Tetragonal Cu2AgInTiSe4 from first principles

This crystal was built from Ag3InTiSe4 (P-43m) by replacing 66.7% of the Ag by Cu in an ordered pattern.

VASP relaxed the cell in HSE06, with PBE PAW potentials (Ti_sv, Cu, Se, Ag, In_d), a 500 eV cutoff, Gaussian smearing of 0.02 eV, 25% exact exchange screened at 0.2 1/Å, and energies, forces and stresses corrected to twice the k-points along each axis by r2SCAN's change. A copy was also relaxed with r2SCAN (VASP) and the machine-learned potential MACE-MPA-0.

Computing times, on virtual CPUs of a shared Intel Xeon server
Method | k-points | One run
HSE06 (VASP) | 3×3×3 | not given
r2SCAN (VASP) | 4×4×4 | not given
rMS-RPBEl (VASP) | 4×4×4 | not given
SCAN (GPAW) | 4×4×4 | 6.3 min on 8 CPUs
M06-SX (VASP) | 3×3×3 | not given
MACE-MPA-0 | n/a | under 1 s on 1 CPU
One run is the wall time to compute the 9-atom cell from scratch, at fixed geometry with those k-points, plus any analysis of its bands, orbitals and charges, which differs between methods. Semilocal runs correct the energies, forces and stresses of HSE06 (VASP) and M06-SX (VASP) for a coarse k-mesh, and a single run's time leaves them out.

A machine-learned potential finds that this structure, once disturbed, distorts and gains at least 17 meV per atom. The HSE06 k-mesh is coarse, which can put its gap about 0.05 eV off.

Property | Method and value
Band gap (eV) | HSE06 gives 2.00, r2SCAN gives 1.25
Formation energy (eV/atom) | HSE06 gives −0.618, r2SCAN gives −0.557, MACE-MPA-0 gives −0.444
Volume per atom (Å³) | HSE06 gives 25.99, r2SCAN gives 25.33, MACE-MPA-0 gives 26.66
Harmonic-mean electron mass (m_e) | HSE06 gives 0.897, r2SCAN gives 0.785

In HSE06 the gap is indirect.

At 0 K, PBEsol in the program VASP finds it unstable against strain.

data_Cu2AgInTiSe4
_symmetry_space_group_name_H-M 'P-42m'
_symmetry_Int_Tables_number 111
_cell_length_a 5.995
_cell_length_b 5.995
_cell_length_c 6.509
_cell_angle_alpha 90
_cell_angle_beta 90
_cell_angle_gamma 90
loop_
_atom_site_label
_atom_site_fract_x
_atom_site_fract_y
_atom_site_fract_z
Ti1 0.5 0.5 0.5
Se1 0.2667 0.2667 0.2963
Cu1 0 0.5 0.5
Ag1 0.5 0.5 0
In1 0 0 0